Relaxed structures: CaLa2Pd3

In CaLa2Pd3, a fraction x of the Pd atoms was replaced by Pt. Every composition used one cell of 12 atoms with 6 of these sites, and the atoms and the lattice relaxed.

CaLa2Pd3 (P4/mmm), relaxed in r2SCAN:
{"group": "P4/mmm", "cell": {"a": 3.631, "c": 10.833}, "sites": [["Ca", "1a", 0, 0, 0], ["La", "2g", 0, 0, 0.3279], ["Pd", "1d", 0.5, 0.5, 0.5], ["Pd", "2h", 0.5, 0.5, 0.1688]]}

CaLa2Pd3 (P4/mmm), relaxed in PBEsol:
{"group": "P4/mmm", "cell": {"a": 3.584, "c": 10.71}, "sites": [["Ca", "1a", 0, 0, 0], ["La", "2g", 0, 0, 0.3283], ["Pd", "1d", 0.5, 0.5, 0.5], ["Pd", "2h", 0.5, 0.5, 0.1706]]}

CaLa2Pd3 (P4/mmm), relaxed in HSE06:
{"group": "P4/mmm", "cell": {"a": 3.652, "c": 10.886}, "sites": [["Ca", "1a", 0, 0, 0], ["La", "2g", 0, 0, 0.3297], ["Pd", "1d", 0.5, 0.5, 0.5], ["Pd", "2h", 0.5, 0.5, 0.172]]}

CaLa2Pd3 (P4/mmm), relaxed in HISS:
{"group": "P4/mmm", "cell": {"a": 3.663, "c": 10.919}, "sites": [["Ca", "1a", 0, 0, 0], ["La", "2g", 0, 0, 0.3301], ["Pd", "1d", 0.5, 0.5, 0.5], ["Pd", "2h", 0.5, 0.5, 0.171]]}

Ca2La4Pd5Pt (I4/mmm), relaxed in PBEsol:
{"group": "I4/mmm", "cell": {"a": 5.068, "c": 21.378}, "sites": [["Ca", "4d", 0, 0.5, 0.25], ["La", "8g", 0, 0.5, 0.085], ["Pd", "2a", 0, 0, 0], ["Pd", "4e", 0, 0, 0.1643], ["Pd", "4e", 0, 0, 0.3345], ["Pt", "2b", 0, 0, 0.5]]}

Ca2La4Pd5Pt (I4/mmm), relaxed in HSE06:
{"group": "I4/mmm", "cell": {"a": 5.162, "c": 21.703}, "sites": [["Ca", "4d", 0, 0.5, 0.25], ["La", "8g", 0, 0.5, 0.084], ["Pd", "2a", 0, 0, 0], ["Pd", "4e", 0, 0, 0.1636], ["Pd", "4e", 0, 0, 0.3351], ["Pt", "2b", 0, 0, 0.5]]}

Ca2La4Pd5Pt (I4/mmm), relaxed in HISS:
{"group": "I4/mmm", "cell": {"a": 5.176, "c": 21.757}, "sites": [["Ca", "4d", 0, 0.5, 0.25], ["La", "8g", 0, 0.5, 0.0837], ["Pd", "2a", 0, 0, 0], ["Pd", "4e", 0, 0, 0.1642], ["Pd", "4e", 0, 0, 0.3346], ["Pt", "2b", 0, 0, 0.5]]}

Ca2La4Pd3Pt3 (I4/mmm), relaxed in PBEsol:
{"group": "I4/mmm", "cell": {"a": 5.055, "c": 21.337}, "sites": [["Ca", "4d", 0, 0.5, 0.25], ["La", "8g", 0, 0.5, 0.0864], ["Pd", "2b", 0, 0, 0.5], ["Pd", "4e", 0, 0, 0.1664], ["Pt", "2a", 0, 0, 0], ["Pt", "4e", 0, 0, 0.3355]]}

Ca2La4Pd3Pt3 (I4/mmm), relaxed in HSE06:
{"group": "I4/mmm", "cell": {"a": 5.138, "c": 21.664}, "sites": [["Ca", "4d", 0, 0.5, 0.25], ["La", "8g", 0, 0.5, 0.0859], ["Pd", "2b", 0, 0, 0.5], ["Pd", "4e", 0, 0, 0.1662], ["Pt", "2a", 0, 0, 0], ["Pt", "4e", 0, 0, 0.3369]]}

Ca2La4Pd3Pt3 (I4/mmm), relaxed in HISS:
{"group": "I4/mmm", "cell": {"a": 5.148, "c": 21.712}, "sites": [["Ca", "4d", 0, 0.5, 0.25], ["La", "8g", 0, 0.5, 0.0857], ["Pd", "2b", 0, 0, 0.5], ["Pd", "4e", 0, 0, 0.167], ["Pt", "2a", 0, 0, 0], ["Pt", "4e", 0, 0, 0.3367]]}

Ca2La4PdPt5 (I4/mmm), relaxed in PBEsol:
{"group": "I4/mmm", "cell": {"a": 5.04, "c": 21.375}, "sites": [["Ca", "4d", 0, 0.5, 0.25], ["La", "8g", 0, 0.5, 0.0877], ["Pd", "2b", 0, 0, 0.5], ["Pt", "2a", 0, 0, 0], ["Pt", "4e", 0, 0, 0.1666], ["Pt", "4e", 0, 0, 0.3349]]}

Ca2La4PdPt5 (I4/mmm), relaxed in HSE06:
{"group": "I4/mmm", "cell": {"a": 5.112, "c": 21.719}, "sites": [["Ca", "4d", 0, 0.5, 0.25], ["La", "8g", 0, 0.5, 0.0878], ["Pd", "2b", 0, 0, 0.5], ["Pt", "2a", 0, 0, 0], ["Pt", "4e", 0, 0, 0.1658], ["Pt", "4e", 0, 0, 0.336]]}

Ca2La4PdPt5 (I4/mmm), relaxed in HISS:
{"group": "I4/mmm", "cell": {"a": 5.12, "c": 21.757}, "sites": [["Ca", "4d", 0, 0.5, 0.25], ["La", "8g", 0, 0.5, 0.0879], ["Pd", "2b", 0, 0, 0.5], ["Pt", "2a", 0, 0, 0], ["Pt", "4e", 0, 0, 0.1663], ["Pt", "4e", 0, 0, 0.3356]]}

CaLa2Pt3 (P4/mmm), relaxed in r2SCAN:
{"group": "P4/mmm", "cell": {"a": 3.606, "c": 10.784}, "sites": [["Ca", "1a", 0, 0, 0], ["La", "2g", 0, 0, 0.3256], ["Pt", "1d", 0.5, 0.5, 0.5], ["Pt", "2h", 0.5, 0.5, 0.1666]]}

CaLa2Pt3 (P4/mmm), relaxed in PBEsol:
{"group": "P4/mmm", "cell": {"a": 3.563, "c": 10.667}, "sites": [["Ca", "1a", 0, 0, 0], ["La", "2g", 0, 0, 0.3261], ["Pt", "1d", 0.5, 0.5, 0.5], ["Pt", "2h", 0.5, 0.5, 0.168]]}

CaLa2Pt3 (P4/mmm), relaxed in HSE06:
{"group": "P4/mmm", "cell": {"a": 3.614, "c": 10.821}, "sites": [["Ca", "1a", 0, 0, 0], ["La", "2g", 0, 0, 0.3266], ["Pt", "1d", 0.5, 0.5, 0.5], ["Pt", "2h", 0.5, 0.5, 0.1699]]}

CaLa2Pt3 (P4/mmm), relaxed in HISS:
{"group": "P4/mmm", "cell": {"a": 3.62, "c": 10.829}, "sites": [["Ca", "1a", 0, 0, 0], ["La", "2g", 0, 0, 0.3267], ["Pt", "1d", 0.5, 0.5, 0.5], ["Pt", "2h", 0.5, 0.5, 0.169]]}
